Relaxed structures: ZrTiSiGe

In ZrTiSiGe, every Ti atom was replaced by Nb, Hf or Ta. Each began in the structure of ZrTiSiGe, and the atoms and the lattice relaxed within its symmetry.

ZrTiSiGe (Pmm2), unstable to distortion according to a learned potential, relaxed in r2SCAN (VASP):
{"group": "Pmm2", "cell": {"a": 3.818, "b": 7.462, "c": 4.819}, "sites": [["Ge", "2g", 0, 0.2642, 0.5508], ["Si", "2h", 0.5, 0.2649, 0.0526], ["Ti", "1b", 0, 0.5, 0.0722], ["Ti", "1d", 0.5, 0.5, 0.5744], ["Zr", "1a", 0, 0, 0.0268], ["Zr", "1c", 0.5, 0, 0.5256]]}

ZrTiSiGe (Pmm2), unstable to distortion according to a learned potential, relaxed in PBE (VASP):
{"group": "Pmm2", "cell": {"a": 3.831, "b": 7.525, "c": 4.787}, "sites": [["Ge", "2g", 0, 0.2641, 0.5503], ["Si", "2h", 0.5, 0.2645, 0.0517], ["Ti", "1b", 0, 0.5, 0.0784], ["Ti", "1d", 0.5, 0.5, 0.5826], ["Zr", "1a", 0, 0, 0.0213], ["Zr", "1c", 0.5, 0, 0.5195]]}

ZrNbSiGe (Pmm2), unstable to distortion according to a learned potential, relaxed in r2SCAN (VASP):
{"group": "Pmm2", "cell": {"a": 3.769, "b": 7.642, "c": 4.846}, "sites": [["Ge", "2g", 0, 0.2577, 0.5409], ["Nb", "1b", 0, 0.5, 0.0707], ["Nb", "1d", 0.5, 0.5, 0.5736], ["Si", "2h", 0.5, 0.26, 0.0368], ["Zr", "1a", 0, 0, 0.0528], ["Zr", "1c", 0.5, 0, 0.5535]]}

ZrNbSiGe (Pmm2), unstable to distortion according to a learned potential, relaxed in PBE (VASP):
{"group": "Pmm2", "cell": {"a": 3.776, "b": 7.69, "c": 4.846}, "sites": [["Ge", "2g", 0, 0.2576, 0.5396], ["Nb", "1b", 0, 0.5, 0.0715], ["Nb", "1d", 0.5, 0.5, 0.5748], ["Si", "2h", 0.5, 0.2598, 0.0366], ["Zr", "1a", 0, 0, 0.0533], ["Zr", "1c", 0.5, 0, 0.5541]]}

ZrHfSiGe (Pmm2), unstable to distortion according to a learned potential, relaxed in r2SCAN (VASP):
{"group": "Pmm2", "cell": {"a": 3.925, "b": 7.528, "c": 5.001}, "sites": [["Ge", "2g", 0, 0.2528, 0.5501], ["Hf", "1b", 0, 0.5, 0.08], ["Hf", "1d", 0.5, 0.5, 0.582], ["Si", "2h", 0.5, 0.2533, 0.0501], ["Zr", "1a", 0, 0, 0.0226], ["Zr", "1c", 0.5, 0, 0.521]]}

ZrTaSiGe (Pmm2), unstable to distortion according to a learned potential, relaxed in r2SCAN (VASP):
{"group": "Pmm2", "cell": {"a": 3.737, "b": 7.663, "c": 4.86}, "sites": [["Ge", "2g", 0, 0.2577, 0.5326], ["Si", "2h", 0.5, 0.2604, 0.0283], ["Ta", "1b", 0, 0.5, 0.0811], ["Ta", "1d", 0.5, 0.5, 0.5861], ["Zr", "1a", 0, 0, 0.0578], ["Zr", "1c", 0.5, 0, 0.5594]]}

ZrHfSiGe (Pmm2), held on the lattice of ZrTiSiGe, relaxed in r2SCAN (VASP):
{"group": "Pmm2", "cell": {"a": 3.818, "b": 7.464, "c": 4.815}, "sites": [["Ge", "2g", 0, 0.2525, 0.5501], ["Hf", "1b", 0, 0.5, 0.0806], ["Hf", "1d", 0.5, 0.5, 0.5825], ["Si", "2h", 0.5, 0.2529, 0.0501], ["Zr", "1a", 0, 0, 0.022], ["Zr", "1c", 0.5, 0, 0.5204]]}

ZrHfSiGe (Pmm2), held on the lattice of ZrTiSiGe, relaxed in PBE (VASP):
{"group": "Pmm2", "cell": {"a": 3.831, "b": 7.525, "c": 4.787}, "sites": [["Ge", "2g", 0, 0.2517, 0.55], ["Hf", "1b", 0, 0.5, 0.0802], ["Hf", "1d", 0.5, 0.5, 0.5824], ["Si", "2h", 0.5, 0.2521, 0.0499], ["Zr", "1a", 0, 0, 0.0228], ["Zr", "1c", 0.5, 0, 0.5209]]}
